Relaxed structures: Zr6Si2BC

In Zr6Si2BC, every Zr atom was replaced by Sc, Ti, Nb or Hf. Each began in the structure of Zr6Si2BC, and the atoms and the lattice relaxed within its symmetry.

Zr6Si2BC (C2/m), relaxed in r2SCAN (VASP):
{"group": "C2/m", "cell": {"a": 11.14, "b": 3.545, "c": 8.953, "beta": 90.17}, "sites": [["B", "2a", 0, 0, 0], ["C", "2c", 0, 0, 0.5], ["Si", "4i", 0.2487, 0, 0.7455], ["Zr", "4i", 0.0587, 0, 0.2546], ["Zr", "4i", 0.1316, 0.5, 0.5484], ["Zr", "4i", 0.1365, 0.5, 0.9456]]}

Zr6Si2BC (C2/m), relaxed in PBEsol (GPAW):
{"group": "C2/m", "cell": {"a": 10.994, "b": 3.504, "c": 8.891, "beta": 90.25}, "sites": [["B", "2a", 0, 0, 0], ["C", "2c", 0, 0, 0.5], ["Si", "4i", 0.2483, 0, 0.7458], ["Zr", "4i", 0.0577, 0, 0.2549], ["Zr", "4i", 0.1318, 0.5, 0.5478], ["Zr", "4i", 0.1375, 0.5, 0.9467]]}

Sc6Si2BC (C2/m), relaxed in PBEsol (GPAW):
{"group": "C2/m", "cell": {"a": 11.447, "b": 3.434, "c": 8.853, "beta": 90.81}, "sites": [["B", "2a", 0, 0, 0], ["C", "2c", 0, 0, 0.5], ["Sc", "4i", 0.0592, 0, 0.7455], ["Sc", "4i", 0.1271, 0.5, 0.454], ["Sc", "4i", 0.1348, 0.5, 0.0488], ["Si", "4i", 0.2475, 0, 0.256]]}

Ti6Si2BC (C2/m), relaxed in PBEsol (GPAW):
{"group": "C2/m", "cell": {"a": 10.221, "b": 3.194, "c": 8.31, "beta": 90.24}, "sites": [["B", "2a", 0, 0, 0], ["C", "2c", 0, 0, 0.5], ["Si", "4i", 0.2469, 0, 0.7469], ["Ti", "4i", 0.0486, 0, 0.2548], ["Ti", "4i", 0.1318, 0.5, 0.5419], ["Ti", "4i", 0.1376, 0.5, 0.9526]]}

Nb6Si2BC (C2/m), relaxed in PBEsol (GPAW):
{"group": "C2/m", "cell": {"a": 10.317, "b": 3.341, "c": 8.325, "beta": 90.21}, "sites": [["B", "2a", 0, 0, 0], ["C", "2c", 0, 0, 0.5], ["Nb", "4i", 0.0581, 0, 0.2544], ["Nb", "4i", 0.1349, 0.5, 0.5537], ["Nb", "4i", 0.1384, 0.5, 0.9446], ["Si", "4i", 0.248, 0.5, 0.2501]]}

Hf6Si2BC (C2/m), relaxed in PBEsol (GPAW):
{"group": "C2/m", "cell": {"a": 10.892, "b": 3.463, "c": 8.778, "beta": 90.24}, "sites": [["B", "2a", 0, 0, 0], ["C", "2c", 0, 0, 0.5], ["Hf", "4i", 0.0563, 0, 0.2542], ["Hf", "4i", 0.1322, 0.5, 0.5474], ["Hf", "4i", 0.1366, 0.5, 0.9467], ["Si", "4i", 0.2482, 0, 0.746]]}

Nb6Si2BC (C2/m), held on the lattice of Zr6Si2BC, relaxed in r2SCAN (VASP):
{"group": "C2/m", "cell": {"a": 11.138, "b": 3.546, "c": 8.953, "beta": 90.17}, "sites": [["B", "2a", 0, 0, 0], ["C", "2c", 0, 0, 0.5], ["Nb", "4i", 0.0568, 0, 0.2571], ["Nb", "4i", 0.1297, 0.5, 0.5539], ["Nb", "4i", 0.1337, 0.5, 0.9414], ["Si", "4i", 0.2437, 0.5, 0.251]]}

Nb6Si2BC (C2/m), held on the lattice of Zr6Si2BC, relaxed in PBEsol (GPAW):
{"group": "C2/m", "cell": {"a": 10.993, "b": 3.504, "c": 8.891, "beta": 90.25}, "sites": [["B", "2a", 0, 0, 0], ["C", "2c", 0, 0, 0.5], ["Nb", "4i", 0.0562, 0, 0.2568], ["Nb", "4i", 0.1294, 0.5, 0.5526], ["Nb", "4i", 0.1342, 0.5, 0.943], ["Si", "4i", 0.2456, 0.5, 0.2508]]}
